Relaxed structures: Cr5Al

Films of Cr5Al with (110) faces were cut to different thicknesses. Each has the bulk's composition, and bare surfaces. The in-plane lattice was held at the bulk's, and all atoms relaxed.

Cr5Al (P4/mmm), spin-polarized, relaxed in r2SCAN (doubtful):
{"group": "P4/mmm", "cell": {"a": 2.982, "c": 8.919}, "sites": [["Al", "1d", 0.5, 0.5, 0.5], ["Cr", "1a", 0, 0, 0], ["Cr", "2g", 0, 0, 0.3253], ["Cr", "2h", 0.5, 0.5, 0.1677]]}

Cr5Al (P4/mmm), spin-polarized, relaxed in PBEsol (doubtful):
{"group": "P4/mmm", "cell": {"a": 2.871, "c": 8.663}, "sites": [["Al", "1d", 0.5, 0.5, 0.5], ["Cr", "1a", 0, 0, 0], ["Cr", "2g", 0, 0, 0.3151], ["Cr", "2h", 0.5, 0.5, 0.1654]]}

The (110) surface of Cr5Al (P4/mmm), 4.1 Å film, spin-polarized, relaxed in r2SCAN (doubtful):
12
Lattice="8.919 0 0 0 4.2168 0 0 0 15.0304" pbc="T T F"
Cr 1.528 0 6.416
Al 4.459 0 6.372
Cr 7.391 0 6.416
Cr 0 2.108 6.459
Cr 2.909 2.108 6.465
Cr 6.01 2.108 6.465
Cr 0 0 8.571
Cr 2.909 0 8.565
Cr 6.01 0 8.565
Cr 1.528 2.108 8.615
Cr 7.391 2.108 8.615
Al 4.459 2.108 8.659

The (110) surface of Cr5Al (P4/mmm), 4.1 Å film, spin-polarized, relaxed in PBEsol:
12
Lattice="8.6628 0 0 0 4.0608 0 0 0 15.0304" pbc="T T F"
Al 4.331 0 6.112
Cr 1.489 0 6.517
Cr 7.174 0 6.517
Cr 0 2.03 6.777
Cr 2.759 2.03 6.765
Cr 5.904 2.03 6.765
Cr 0 0 8.253
Cr 2.759 0 8.266
Cr 5.904 0 8.266
Cr 1.489 2.03 8.513
Cr 7.174 2.03 8.513
Al 4.331 2.03 8.918

The (110) surface of Cr5Al (P4/mmm), 6.1 Å film, spin-polarized, relaxed in r2SCAN (doubtful):
18
Lattice="8.919 0 0 0 4.2168 0 0 0 17.0608" pbc="T T F"
Al 4.459 0 6.307
Cr 1.527 0 6.394
Cr 7.392 0 6.394
Cr 0 2.108 6.419
Cr 2.928 2.108 6.402
Cr 5.991 2.108 6.402
Cr 0 0 8.53
Cr 2.913 0 8.53
Cr 6.006 0 8.53
Cr 1.508 2.108 8.53
Al 4.459 2.108 8.53
Cr 7.411 2.108 8.53
Cr 0 2.108 10.642
Cr 1.527 0 10.667
Cr 7.392 0 10.667
Cr 2.928 2.108 10.659
Cr 5.991 2.108 10.659
Al 4.459 0 10.754

The (110) surface of Cr5Al (P4/mmm), 6.1 Å film, spin-polarized, relaxed in PBEsol (doubtful):
18
Lattice="8.6628 0 0 0 4.0608 0 0 0 17.0608" pbc="T T F"
Al 4.331 0 6.344
Cr 2.711 2.03 6.529
Cr 5.952 2.03 6.529
Cr 1.436 0 6.598
Cr 7.227 0 6.598
Cr 0 2.03 6.62
Cr 0 0 8.53
Cr 2.756 0 8.53
Cr 5.907 0 8.53
Cr 1.454 2.03 8.53
Al 4.331 2.03 8.53
Cr 7.208 2.03 8.53
Cr 0 2.03 10.44
Cr 1.436 0 10.462
Cr 7.227 0 10.462
Cr 2.711 2.03 10.531
Cr 5.952 2.03 10.531
Al 4.331 0 10.717

The (110) surface of Cr5Al (P4/mmm), 8.1 Å film, spin-polarized, relaxed in r2SCAN (doubtful):
24
Lattice="8.919 0 0 0 4.2168 0 0 0 19.0912" pbc="T T F"
Al 4.459 0 6.251
Cr 1.531 0 6.363
Cr 7.388 0 6.363
Cr 0 2.108 6.394
Cr 2.93 2.108 6.36
Cr 5.989 2.108 6.36
Cr 0 0 8.477
Cr 2.918 0 8.472
Cr 6.001 0 8.472
Cr 1.503 2.108 8.485
Al 4.459 2.108 8.491
Cr 7.416 2.108 8.485
Cr 1.503 0 10.606
Al 4.459 0 10.6
Cr 7.416 0 10.606
Cr 0 2.108 10.614
Cr 2.918 2.108 10.619
Cr 6.001 2.108 10.619
Cr 0 0 12.697
Cr 2.93 0 12.731
Cr 5.989 0 12.731
Cr 1.531 2.108 12.729
Cr 7.388 2.108 12.729
Al 4.459 2.108 12.84

The (110) surface of Cr5Al (P4/mmm), 8.1 Å film, spin-polarized, relaxed in PBEsol (doubtful):
24
Lattice="8.6628 0 0 0 4.0608 0 0 0 19.0912" pbc="T T F"
Al 4.331 0 6.31
Cr 1.421 0 6.614
Cr 7.242 0 6.614
Cr 2.685 2.03 6.58
Cr 5.977 2.03 6.58
Cr 0 2.03 6.674
Cr 0 0 8.535
Cr 2.744 0 8.475
Cr 5.919 0 8.475
Al 4.331 2.03 8.545
Cr 1.438 2.03 8.553
Cr 7.225 2.03 8.553
Cr 1.438 0 10.538
Al 4.331 0 10.546
Cr 7.225 0 10.538
Cr 0 2.03 10.556
Cr 2.744 2.03 10.617
Cr 5.919 2.03 10.617
Cr 0 0 12.418
Cr 2.685 0 12.511
Cr 5.977 0 12.511
Cr 1.421 2.03 12.477
Cr 7.242 2.03 12.477
Al 4.331 2.03 12.781
